Cs3Mn2ZnF9 (P63/mmc)

The starting structure is that of RbZnF3 (P63/mmc), with the Zn on one of its sites replaced by Mn, and Rb replaced by Cs.

Method
VASP relaxed the atoms and the lattice in PBE+U, with PBE PAW potentials (F, Mn_pv, Zn, Cs_sv), a 520 eV cutoff, Gaussian smearing of 0.05 eV, U = 3.9 eV on Mn d and 4×4×2 k-points along the computed cell's own vectors. r2SCAN was run once at that geometry, with no U, from the same starting spins. The spins are collinear and spin–orbit coupling is left out, so no moment has an orbital part. An atom's moment is the part within a sphere round it, so the atoms' moments needn't add up to the cell's. In a test, such moments on V to Ni lay typically 0.2 to 0.4 μB from measured ordered moments. In a test, a search of spin orders like the one below ended with antiparallel spins for three in four known antiferromagnets, and with parallel ones for seven in eight ferromagnets.

Computing times, on virtual CPUs of a shared Intel Xeon server
Method | k-points | Work | Runs | Total CPU time
PBE+U (VASP) | 4×4×2 | 1 cell of 30 atoms, relaxed | 5 | 3.6 h
r2SCAN (VASP) | 4×4×2 | 1 cell of 30 atoms, fixed geometry | 1 | 1.9 h
A total includes any relaxation, mostly from another method's geometry, and further runs for band edges, spin states, other properties or references, whose cells and meshes can differ.

The PBE+U formation energy is against the pure elements, each relaxed by the same method but with no U on Mn. It includes the fitted corrections of Wang et al. (2021) that the Materials Project uses: −0.462 eV for each F and −1.668 eV for each Mn. In a test on known compounds, such values lay typically 0.05 eV per atom from measured enthalpies, and over 0.18 in one case of ten. It doesn't show whether the crystal is stable against other compounds.

Structure
The crystal is hexagonal (P63/mmc). Its 30-atom cell in POSCAR format:
Cs3Mn2ZnF9
1.0
6.2712 0 0
-3.1356 5.431 0
0 0 15.2128
F Mn Zn Cs
18 4 2 6
Direct
0.1625 0.3249 0.9225
0.6751 0.8375 0.9225
0.1625 0.8375 0.9225
0.8375 0.1625 0.4225
0.3249 0.1625 0.0775
0.8375 0.6751 0.4225
0.3249 0.1625 0.4225
0.1625 0.3249 0.5775
0.1625 0.8375 0.5775
0.8375 0.1625 0.0775
0.8375 0.6751 0.0775
0.6751 0.8375 0.5775
0.0442 0.5221 0.75
0.5221 0.0442 0.25
0.5221 0.4779 0.25
0.4779 0.5221 0.75
0.4779 0.9558 0.75
0.9558 0.4779 0.25
0.6667 0.3333 0.1506
0.3333 0.6667 0.6506
0.3333 0.6667 0.8494
0.6667 0.3333 0.3494
0 0 0
0 0 0.5
0.6667 0.3333 0.9034
0.3333 0.6667 0.4034
0.3333 0.6667 0.0966
0.6667 0.3333 0.5966
0 0 0.25
0 0 0.75

Spin moments in μB, in the same order of atoms:
PBE+U: −0.02 −0.02 −0.02 −0.02 0.02 −0.02 −0.02 0.02 0.02 0.02 0.02 0.02 0.00 0.00 0.00 0.00 0.00 0.00 4.67 4.67 −4.67 −4.67 0.00 0.00 0.00 0.00 0.00 0.00 0.00 0.00
r2SCAN: −0.02 −0.02 −0.02 −0.02 0.02 −0.02 −0.02 0.02 0.02 0.02 0.02 0.02 0.00 0.00 0.00 0.00 0.00 0.00 4.61 4.61 −4.61 −4.61 0.00 0.00 0.00 0.00 0.00 0.00 0.00 0.00

Results
Net spin moment of the 30-atom cell: PBE+U gives 0.00 μB, r2SCAN gives 0.00 μB
Formation energy: PBE+U gives −2.928 eV/atom
Volume: PBE+U gives 17.27 Å³ per atom

In PBE+U the state given has antiparallel spins that cancel, and a gap at the computed k-points. Its spins started with sizes of 5 μB on Mn. The crystal was first relaxed from a start with parallel spins, and two other patterns of signs were then tried at that geometry. The lower lay 4 meV per atom of Mn below the first state, so it was relaxed in its turn and is the one given. The first had parallel spins, with a net moment of 20.00 μB for this cell. So small a difference leaves the true order open. The relaxation kept the symmetry of the atoms and their starting spins. Any distortions of under 0.02 Å were then averaged out.